Relaxed structures: ScAlO3

In ScAlO3, one Al atom in 8 was replaced by Mg or In. All runs used one cell of 40 atoms, in which the atoms and the lattice relaxed.

Mg substituting for Al in ScAlO3 (R3c), 1 in 8, relaxed in PBEsol (Quantum ESPRESSO):
{"group": "R3", "cell": {"a": 10.186, "c": 13.26}, "sites": [["Al", "3a", 0, 0, 0.1485], ["Al", "9b", 0.0005, 0.5005, 0.6491], ["Al", "9b", 0.0008, 0.5014, 0.149], ["Mg", "3a", 0, 0, 0.6454], ["O", "9b", 0.0273, 0.3537, 0.5813], ["O", "9b", 0.0289, 0.6741, 0.0771], ["O", "9b", 0.03, 0.1742, 0.0794], ["O", "9b", 0.0319, 0.8457, 0.5757], ["O", "9b", 0.1457, 0.6711, 0.5791], ["O", "9b", 0.1463, 0.471, 0.08], ["O", "9b", 0.1593, 0.1357, 0.2455], ["O", "9b", 0.1657, 0.0218, 0.7496], ["Sc", "3a", 0, 0, 0.3642], ["Sc", "3a", 0, 0, 0.8607], ["Sc", "9b", 0.0009, 0.5001, 0.3636], ["Sc", "9b", 0.0013, 0.5015, 0.8644]]}

In substituting for Al in ScAlO3 (R3c), 1 in 8, relaxed in PBEsol (Quantum ESPRESSO):
{"group": "R3", "cell": {"a": 10.218, "c": 13.426}, "sites": [["Al", "3a", 0, 0, 0.1488], ["Al", "9b", 0.1658, 0.8324, 0.4818], ["Al", "9b", 0.1668, 0.334, 0.9813], ["In", "3a", 0, 0, 0.644], ["O", "9b", 0.0265, 0.3506, 0.5828], ["O", "9b", 0.0286, 0.6736, 0.0767], ["O", "9b", 0.029, 0.8355, 0.5755], ["O", "9b", 0.0318, 0.1735, 0.0789], ["O", "9b", 0.1469, 0.6709, 0.5801], ["O", "9b", 0.1483, 0.4727, 0.0811], ["O", "9b", 0.1595, 0.134, 0.2443], ["O", "9b", 0.165, 0.0148, 0.7532], ["Sc", "3a", 0, 0, 0.3619], ["Sc", "3a", 0, 0, 0.8652], ["Sc", "9b", 0.0062, 0.5023, 0.861], ["Sc", "9b", 0.1693, 0.8287, 0.6967]]}
